Relaxed structures: CoNiAl6

Films of CoNiAl6 with (11-20) faces were cut to different thicknesses. Each has the bulk's composition, and bare surfaces. The in-plane lattice was held at the bulk's, and all atoms relaxed.

The (11-20) surface of CoNiAl6 (R3m), 4.1 Å film, spin-polarized, relaxed in r2SCAN:
24
Lattice="17.4074 0.0034 0 -0.4404 4.7705 0 0 0 15.7664" pbc="T T F"
Al 10.518 1.78 6.45
Al 2.114 4.067 6.445
Al 8.344 0.092 6.459
Al 15.254 0.566 6.464
Al -0.044 2.355 6.453
Al 12.637 3.589 6.463
Ni 6.122 3.127 6.744
Co 4.42 1.076 6.765
Ni 6.501 0.726 7.883
Al 12.864 1.206 7.883
Al 2.313 1.734 7.883
Al 8.158 2.464 7.883
Al 15.022 2.951 7.883
Co 4.07 3.599 7.883
Al 10.289 4.18 7.883
Al -0.236 4.733 7.883
Co 4.42 1.076 9.001
Ni 6.122 3.127 9.022
Al 8.344 0.092 9.308
Al 15.254 0.566 9.303
Al 10.518 1.78 9.317
Al -0.044 2.355 9.314
Al 12.637 3.589 9.303
Al 2.114 4.067 9.322

The (11-20) surface of CoNiAl6 (R3m), 4.1 Å film, spin-polarized, relaxed in PBEsol:
24
Lattice="17.3735 0.0001 0 -0.4405 4.7712 0 0 0 15.7664" pbc="T T F"
Al 10.426 1.689 6.45
Al 0.009 2.5 6.444
Al 7.84 4.702 6.417
Al 15.225 0.606 6.48
Al 12.6 3.597 6.474
Al 2.231 4.211 6.46
Ni 6.089 2.993 6.722
Co 4.423 1.209 6.809
Al 0.248 0.086 7.883
Ni 6.459 0.43 7.883
Al 12.802 1.21 7.883
Al 2.344 1.881 7.883
Al 8.043 2.288 7.883
Al 15.024 2.998 7.883
Co 4.106 3.64 7.883
Al 10.205 4.094 7.883
Co 4.423 1.209 8.958
Ni 6.089 2.993 9.045
Al 15.225 0.606 9.286
Al 10.426 1.689 9.316
Al 0.009 2.5 9.323
Al 12.6 3.597 9.292
Al 2.231 4.211 9.306
Al 7.84 4.702 9.349

The (11-20) surface of CoNiAl6 (R3m), 5.5 Å film, spin-polarized, relaxed in r2SCAN:
32
Lattice="17.4074 0.0034 0 -0.4404 4.7705 0 0 0 17.1496" pbc="T T F"
Al 15.221 0.632 6.488
Al 10.537 1.676 6.456
Al -0.071 2.501 6.471
Al 12.657 3.566 6.485
Al 2.126 4.259 6.494
Al 7.896 4.655 6.471
Co 4.404 1.219 6.945
Ni 6.151 2.95 6.914
Al 0.177 0.099 7.833
Ni 6.466 0.521 7.827
Al 2.28 1.921 7.845
Al 8.186 2.252 7.837
Al 10.297 4.082 7.834
Al 12.862 1.18 7.854
Al 15.007 3.018 7.855
Co 4.132 3.656 7.881
Al 15.227 0.632 9.295
Co 4.352 1.271 9.268
Al 10.517 1.697 9.315
Al -0.043 2.484 9.317
Ni 6.246 2.906 9.323
Al 12.642 3.566 9.296
Al 2.059 4.306 9.304
Al 7.966 4.637 9.312
Ni 6.371 0.565 10.235
Co 4.184 3.604 10.205
Al 0.15 0.115 10.678
Al 12.877 1.181 10.665
Al 2.346 1.874 10.655
Al 8.116 2.27 10.678
Al 15.001 3.018 10.662
Al 10.317 4.061 10.694

The (11-20) surface of CoNiAl6 (R3m), 5.5 Å film, spin-polarized, relaxed in PBEsol:
32
Lattice="17.3735 0.0001 0 -0.4405 4.7712 0 0 0 17.1496" pbc="T T F"
Al 10.5 1.626 6.431
Al -0.045 2.551 6.443
Al 7.835 4.598 6.442
Al 15.196 0.647 6.464
Al 12.631 3.547 6.462
Al 2.202 4.323 6.479
Ni 6.11 2.917 6.933
Co 4.39 1.241 6.993
Al 0.2 0.142 7.821
Ni 6.446 0.478 7.813
Al 2.302 1.979 7.832
Al 8.142 2.204 7.829
Al 10.256 4.037 7.824
Al 12.831 1.163 7.851
Al 14.992 3.03 7.85
Co 4.104 3.687 7.885
Al 15.212 0.644 9.299
Co 4.324 1.301 9.265
Al 10.477 1.652 9.326
Al -0.021 2.527 9.328
Ni 6.226 2.864 9.337
Al 12.611 3.549 9.299
Al 2.082 4.364 9.317
Al 7.921 4.59 9.321
Ni 6.33 0.532 10.216
Co 4.17 3.627 10.156
Al 0.175 0.166 10.707
Al 12.851 1.161 10.688
Al 2.422 1.938 10.671
Al 8.056 2.212 10.707
Al 14.976 3.032 10.685
Al 10.279 4.012 10.719

The (11-20) surface of CoNiAl6 (R3m), 6.9 Å film, spin-polarized, relaxed in r2SCAN:
40
Lattice="17.4074 0.0034 0 -0.4404 4.7705 0 0 0 18.5327" pbc="T T F"
Al 15.232 0.634 6.494
Al 10.53 1.677 6.495
Al -0.064 2.494 6.497
Al 12.656 3.524 6.496
Al 2.14 4.279 6.498
Al 7.833 4.661 6.489
Ni 6.101 2.959 6.916
Co 4.415 1.142 6.976
Al 0.195 0.097 7.847
Al 2.3 1.936 7.838
Al 8.165 2.27 7.831
Al 10.281 4.081 7.832
Al 12.87 1.14 7.856
Al 15.012 3.022 7.857
Ni 6.464 0.528 7.98
Co 4.144 3.65 8.026
Al 15.254 0.634 9.266
Co 4.365 1.36 9.266
Al 10.528 1.704 9.266
Al -0.042 2.478 9.266
Ni 6.229 2.949 9.266
Al 12.624 3.532 9.266
Al 2.114 4.367 9.266
Al 7.98 4.64 9.266
Co 4.144 3.65 10.507
Ni 6.464 0.528 10.553
Al 0.195 0.097 10.686
Al 12.87 1.14 10.677
Al 2.3 1.936 10.694
Al 8.165 2.27 10.702
Al 15.012 3.022 10.676
Al 10.281 4.081 10.701
Co 4.415 1.142 11.556
Ni 6.101 2.959 11.617
Al 15.232 0.634 12.039
Al 10.53 1.677 12.037
Al -0.064 2.494 12.036
Al 12.656 3.524 12.036
Al 2.14 4.279 12.034
Al 7.833 4.661 12.043

The (11-20) surface of CoNiAl6 (R3m), 6.9 Å film, spin-polarized, relaxed in PBEsol:
40
Lattice="17.3735 0.0001 0 -0.4405 4.7712 0 0 0 18.5327" pbc="T T F"
Al 7.756 4.646 6.449
Al 15.22 0.632 6.481
Al 10.467 1.652 6.48
Al -0.015 2.523 6.47
Al 12.614 3.511 6.484
Al 2.3 4.308 6.491
Ni 6.06 2.992 6.913
Co 4.439 1.235 7.005
Al 0.244 0.111 7.808
Al 12.838 1.129 7.845
Al 2.346 1.951 7.835
Al 8.084 2.248 7.82
Al 14.995 3.02 7.843
Al 10.22 4.058 7.81
Ni 6.432 0.497 7.995
Co 4.095 3.665 8.026
Al 15.245 0.627 9.266
Co 4.34 1.26 9.266
Al 10.47 1.679 9.266
Al -0.022 2.49 9.266
Ni 6.157 2.921 9.266
Al 12.587 3.52 9.266
Al 2.114 4.353 9.266
Al 7.924 4.604 9.266
Ni 6.432 0.497 10.538
Co 4.095 3.665 10.507
Al 0.244 0.111 10.725
Al 12.838 1.129 10.688
Al 2.346 1.951 10.697
Al 8.084 2.248 10.713
Al 14.995 3.02 10.69
Al 10.22 4.058 10.723
Co 4.439 1.235 11.528
Ni 6.06 2.992 11.619
Al 12.614 3.511 12.049
Al 2.3 4.308 12.042
Al 15.22 0.632 12.052
Al 10.467 1.652 12.053
Al -0.015 2.523 12.063
Al 7.756 4.646 12.084
